Relaxed structures: SnSSe

Biaxial strain was applied to SnSSe in the (0001) plane. Positive strain is tensile. The atoms and the rest of the lattice relaxed, so that the only stress is the imposed one.

SnSSe (P3m1), -1% biaxial strain in the (0001) plane, relaxed in PBE+D3(BJ) (VASP):
{"group": "P3m1", "cell": {"a": 3.716, "c": 5.965}, "sites": [["S", "1b", "1/3", "2/3", 0.7444], ["Se", "1c", "2/3", "1/3", 0.2639], ["Sn", "1a", 0, 0, 0.9917]]}

SnSSe (P3m1), -0.5% biaxial strain in the (0001) plane, relaxed in PBE+D3(BJ) (VASP):
{"group": "P3m1", "cell": {"a": 3.735, "c": 5.938}, "sites": [["S", "1b", "1/3", "2/3", 0.7443], ["Se", "1c", "2/3", "1/3", 0.264], ["Sn", "1a", 0, 0, 0.9917]]}

SnSSe (P3m1), +0.5% biaxial strain in the (0001) plane, relaxed in PBE+D3(BJ) (VASP):
{"group": "P3m1", "cell": {"a": 3.772, "c": 5.879}, "sites": [["S", "1b", "1/3", "2/3", 0.7439], ["Se", "1c", "2/3", "1/3", 0.2645], ["Sn", "1a", 0, 0, 0.9917]]}

SnSSe (P3m1), +1% biaxial strain in the (0001) plane, relaxed in PBE+D3(BJ) (VASP):
{"group": "P3m1", "cell": {"a": 3.791, "c": 5.847}, "sites": [["S", "1b", "1/3", "2/3", 0.7435], ["Se", "1c", "2/3", "1/3", 0.2648], ["Sn", "1a", 0, 0, 0.9917]]}

SnSSe (P3m1), +1% biaxial strain in the (0001) plane, other dimensions held, relaxed in PBE+D3(BJ) (VASP):
{"group": "P3m1", "cell": {"a": 3.791, "c": 5.909}, "sites": [["S", "1b", "1/3", "2/3", 0.7459], ["Se", "1c", "2/3", "1/3", 0.2623], ["Sn", "1a", 0, 0, 0.9917]]}
